Tetragonal ZrRuCoSi2 from first principles

ZrRuCoSi2 was built from ZrRuNiSi2 (I-4m2; itself made from Co2HfSi2 by substitution) by replacing Ni by Co.

Method
The geometry is from PBE (VASP, 450 eV cutoff) under symmetry constraints. Values from the machine-learned potential PET-OMat-S follow a separate relaxation.

Computing times, on virtual CPUs of a shared server
Method | k-points | One run
PBE (VASP) | 11×11×11 | 75 s on 1 CPU
PET-OMat-S | n/a | under 1 s on 1 CPU
One run is the wall time to compute the 5-atom cell from scratch, at fixed geometry with those k-points, plus any analysis of its bands, orbitals and charges, which differs between methods.

The properties listed below are for a state with no moment on Co. The plasma energy is the unscreened one, from the bands' slopes on the Fermi surface, which was sampled on a fine grid of its own, and not on the k-mesh. It is not the plasmon's energy, which is shifted by transitions between bands. Among metals that have been measured, Drude fits to optical data mostly come within 10% of such values for simple and noble metals. They are up to about 40% lower for transition metals and their compounds, and lower still for strongly correlated ones. The mean over directions is a root mean square. The product ρλ of resistivity and mean free path follows from the Fermi surface alone, which was sampled on a fine grid of its own, and not on the k-mesh. It assumes one mean free path λ for all electrons, and gives neither ρ nor λ by itself. The smaller it is, the less resistivity a thin film's or wire's surfaces add. As a guide to real films it is rough: among metals that have been measured, fits to resistivity against thickness match it for some, and are larger for most, at times tenfold. The mean over directions is a harmonic one, and can be far from the value in any one direction: here the values in the basal plane and along c differ by a factor of up to 1.7.

Structure
The crystal is tetragonal (I-4m2). Its primitive cell in extended XYZ format, in Å:
5
Lattice="0 -3.9013 0 -3.9013 0 0 1.9506 -1.9506 -4.822" pbc="T T T"
Si -1.951 -1.951 -1.18
Si 0 -3.901 -3.642
Co 0 -1.951 -2.411
Zr 0 0 0
Ru -1.951 -3.901 -2.411

Properties
Formation energy (eV/atom): PBE gives −0.779, PET-OMat-S gives −0.769
Volume per atom (Å³): PBE gives 14.68, PET-OMat-S gives 14.72
Drude plasma energy (mean over directions), in eV: PBE gives 4.31
Resistivity times mean free path, ρλ (mean over directions), in 10⁻¹⁶ Ω m²: PBE gives 13.6

It has no band gap in PBE, and the states at the Fermi level are mainly Co d, Zr d and Ru d.

Stability
At 0 K, PET-OMat-S finds no imaginary vibration in a supercell of 40 atoms.